Crystal record: BaMg2Au2 (I4/mmm)

The starting structure is a calculated one from the Open Quantum Materials Database.

Method
We optimised the atoms and lattice with plane-wave r2SCAN, keeping the symmetry. For comparison we relaxed it with the hybrid HSE06.

Computing times, on virtual CPUs of a shared Intel Xeon server
Method | k-points | One run
r2SCAN | 9×9×9 | 80 s on 1 CPU
r2SCAN+SOC | 9×9×9 | 2 min on 1 CPU
HSE06 | 7×7×7 | 50 s on 6 CPUs
HSE03+SOC | 7×7×7 | 2.2 min on 16 CPUs
One run is the wall time to compute the 5-atom cell from scratch, at fixed geometry with those k-points, plus any analysis of its bands, orbitals and charges, which differs between methods.

The plasma energy is the unscreened one, from the bands' slopes on the Fermi surface, which was sampled on a fine grid of its own, and not on the k-mesh. It is not the plasmon's energy, which is shifted by transitions between bands. Among metals that have been measured, Drude fits to optical data mostly come within 10% of such values for simple and noble metals. They are up to about 40% lower for transition metals and their compounds, and lower still for strongly correlated ones. The mean over directions is a root mean square. Spin-orbit coupling can matter with Au: in tests on metals with 5d elements, it lowered the plasma energy by 5% typically and 17% at most. The resistivity is only the part that phonons cause in a perfect, ordered crystal, by the Boltzmann equation with harmonic phonons and no thermal expansion. In tests, half of 74 compounds measured 1.1 to 2 times r2SCAN's value, or 1.2 to 2.1 times PBEsol's, in part from their defects. A quarter measured more, carbides often several times as much, and a few about a third less than was computed. Spin-orbit coupling is left out, and can matter with Au: in tests with Ta, W, Re, Ir and Pt, leaving it out put the resistivity 4 to 36% low. The mean over directions is the inverse of the mean conductivity, and is near a polycrystal's value. HSE06 tends to make a metal's bands too wide and its moments too large, so a GGA is often nearer to measurement.

Structure
The crystal is tetragonal (I4/mmm). Its primitive cell in POSCAR format:
BaMg2Au2
1.0
-4.4678 0 0
0 4.4678 0
2.2339 -2.2339 -6.3313
Mg Ba Au
2 1 2
Direct
0.75 0.25 0.5
0.25 0.75 0.5
0 0 0
0.6204 0.6204 0.2408
0.3796 0.3796 0.7592

Properties
Property | r2SCAN | HSE06
Formation energy (eV/atom) | −0.652 | −0.596
Volume per atom (Å³) | 25.28 | 25.65
Resistivity from phonons at 300 K (mean over directions), in μΩ cm | 14.9 | n/a
Drude plasma energy (mean over directions), in eV | 4.69 | n/a

It has no band gap in r2SCAN. It has none in HSE06 or HSE03+SOC either.

Stability
At 0 K, r2SCAN finds no imaginary vibration in a supercell of 135 atoms.